Relaxed structures: Rh3Mg2In

In Rh3Mg2In, a fraction x of the In atoms was replaced by Ga. Every composition used one cell of 12 atoms with 2 of these sites, and the atoms and the lattice relaxed.

Rh3Mg2In (P4/mmm), relaxed in HSEsol:
{"group": "P4/mmm", "cell": {"a": 3.103, "c": 9.255}, "sites": [["In", "1d", 0.5, 0.5, 0.5], ["Mg", "2h", 0.5, 0.5, 0.1625], ["Rh", "1a", 0, 0, 0], ["Rh", "2g", 0, 0, 0.3292]]}

Rh6Mg4InGa (I4/mmm), relaxed in PBEsol:
{"group": "I4/mmm", "cell": {"a": 4.368, "c": 18.485}, "sites": [["Ga", "2b", 0, 0, 0.5], ["In", "2a", 0, 0, 0], ["Mg", "4e", 0, 0, 0.1678], ["Mg", "4e", 0, 0, 0.3332], ["Rh", "4d", 0, 0.5, 0.25], ["Rh", "8g", 0, 0.5, 0.0814]]}

Rh6Mg4InGa (I4/mmm), relaxed in HSE06:
{"group": "I4/mmm", "cell": {"a": 4.371, "c": 18.521}, "sites": [["Ga", "2b", 0, 0, 0.5], ["In", "2a", 0, 0, 0], ["Mg", "4e", 0, 0, 0.1679], ["Mg", "4e", 0, 0, 0.3332], ["Rh", "4d", 0, 0.5, 0.25], ["Rh", "8g", 0, 0.5, 0.0816]]}

Rh6Mg4InGa (I4/mmm), relaxed in HSEsol:
{"group": "I4/mmm", "cell": {"a": 4.335, "c": 18.369}, "sites": [["Ga", "2b", 0, 0, 0.5], ["In", "2a", 0, 0, 0], ["Mg", "4e", 0, 0, 0.1678], ["Mg", "4e", 0, 0, 0.3333], ["Rh", "4d", 0, 0.5, 0.25], ["Rh", "8g", 0, 0.5, 0.0815]]}

Rh3Mg2Ga (P4/mmm), relaxed in r2SCAN:
{"group": "P4/mmm", "cell": {"a": 3.046, "c": 9.229}, "sites": [["Ga", "1d", 0.5, 0.5, 0.5], ["Mg", "2h", 0.5, 0.5, 0.1688], ["Rh", "1a", 0, 0, 0], ["Rh", "2g", 0, 0, 0.3454]]}

Rh3Mg2Ga (P4/mmm), relaxed in PBEsol:
{"group": "P4/mmm", "cell": {"a": 3.036, "c": 9.217}, "sites": [["Ga", "1d", 0.5, 0.5, 0.5], ["Mg", "2h", 0.5, 0.5, 0.1689], ["Rh", "1a", 0, 0, 0], ["Rh", "2g", 0, 0, 0.3458]]}

Rh3Mg2Ga (P4/mmm), relaxed in HSE06:
{"group": "P4/mmm", "cell": {"a": 3.04, "c": 9.217}, "sites": [["Ga", "1d", 0.5, 0.5, 0.5], ["Mg", "2h", 0.5, 0.5, 0.1688], ["Rh", "1a", 0, 0, 0], ["Rh", "2g", 0, 0, 0.3452]]}

Rh3Mg2Ga (P4/mmm), relaxed in HSEsol:
{"group": "P4/mmm", "cell": {"a": 3.014, "c": 9.146}, "sites": [["Ga", "1d", 0.5, 0.5, 0.5], ["Mg", "2h", 0.5, 0.5, 0.1688], ["Rh", "1a", 0, 0, 0], ["Rh", "2g", 0, 0, 0.3453]]}
